Orthorhombic TiNbMo6 from first principles

The starting structure is a calculated one from the Alexandria database (agm005735005).

r2SCAN: meta-GGA DFT (our DFT code), gave the structure
PBEsol: plane-wave DFT (our DFT code), relaxed for itself

Computing times, on virtual CPUs of a shared AMD EPYC server
Method | k-points | One run
r2SCAN (our DFT code) | 9×8×8 | 2.1 min on 1 CPU
PBEsol (our DFT code) | 9×8×8 | 83 s on 1 CPU
TPSS (VASP) | 9×8×8 | not given
HSE06 (our DFT code) | 7×7×7 | 58 s on 8 CPUs
sX-LDA (VASP) | 8×6×6 | not given
One run is the wall time to compute the 8-atom cell from scratch, at fixed geometry with those k-points, plus any analysis of its bands, orbitals and charges, which differs between methods. sX-LDA (VASP) takes its exact exchange from every second k-point along each axis.

The resistivity is only the part that phonons cause in a perfect, ordered crystal, by the Boltzmann equation with harmonic phonons and no thermal expansion. In tests, half of 74 compounds measured 1.1 to 2 times r2SCAN's value, or 1.2 to 2.1 times PBEsol's, in part from their defects. A quarter measured more, carbides often several times as much, and a few about a third less than was computed. The mean over directions is the inverse of the mean conductivity, and is near a polycrystal's value.

data_TiNbMo6
_symmetry_space_group_name_H-M 'Amm2'
_symmetry_Int_Tables_number 38
_cell_length_a 4.471
_cell_length_b 6.336
_cell_length_c 8.96
_cell_angle_alpha 90
_cell_angle_beta 90
_cell_angle_gamma 90
loop_
_atom_site_label
_atom_site_fract_x
_atom_site_fract_y
_atom_site_fract_z
Ti1 0 0 0.9998
Nb1 0.5 0 0.7524
Mo1 0 0 0.4998
Mo2 0.5 0 0.2474
Mo3 0 0.247 0.2495
Mo4 0.5 0.2519 0.0004

Property | r2SCAN | PBEsol
Formation energy (eV/atom) | −0.105 | −0.111
Volume per atom (Å³) | 15.86 | 15.53
Resistivity from phonons at 300 K (mean over directions), in μΩ cm | 6.52 | 5.99
Bulk modulus (GPa) | n/a | 246

It has no band gap in r2SCAN, and the states at the Fermi level are mainly Mo d. It has none in HSE06 or sX-LDA either.

At 0 K, r2SCAN finds no imaginary vibration in a supercell of 96 atoms.